Pb2SbBr (P4/mmm)

This crystal was modelled from Pb2AsCl (Pmm2; itself made from PbS by substitution) by replacing As by Sb, then replacing Cl by Br.

Method
The geometry is from PBE (Quantum ESPRESSO, 40 Ry cutoff) under symmetry constraints. Values from the machine-learned potential PET-MAD-S 1.6 follow a separate relaxation.

Computing times, on virtual CPUs of a shared server
Method | k-points | One run
PBE (Quantum ESPRESSO) | 8×6×8 | 95 s on 2 CPUs
PET-MAD-S 1.6 | n/a | under 1 s on 1 CPU
One run is the wall time to compute the 4-atom cell from scratch, at fixed geometry with those k-points, plus any analysis of its bands, orbitals and charges, which differs between methods.

A machine-learned potential finds that this structure, once disturbed, distorts and gains at least 60 meV per atom. The formation energy's elemental references include the Br2 molecule.

Structure
data_Pb2SbBr
_symmetry_space_group_name_H-M 'P4/mmm'
_symmetry_Int_Tables_number 123
_cell_length_a 4.613
_cell_length_b 4.613
_cell_length_c 6.359
_cell_angle_alpha 90
_cell_angle_beta 90
_cell_angle_gamma 90
loop_
_atom_site_label
_atom_site_fract_x
_atom_site_fract_y
_atom_site_fract_z
Br1 0 0 0.5
Sb1 0.5 0.5 0
Pb1 0 0 0
Pb2 0.5 0.5 0.5

Properties
Property | Method and value
Formation energy (eV/atom) | PBE gives −0.281, PET-MAD-S 1.6 gives −0.329
Volume per atom (Å³) | PBE gives 33.82, PET-MAD-S 1.6 gives 33.25
Bulk modulus (GPa) | PET-MAD-S 1.6 gives 39
Highest TO phonon at Γ (cm⁻¹) | PET-MAD-S 1.6 gives 98

It has no band gap in PBE.

Stability
At 0 K, PBE in the program VASP finds no imaginary vibration at the zone centre, though PET-MAD-S 1.6 finds it unstable, with imaginary vibration at the zone centre (down to 42i cm⁻¹).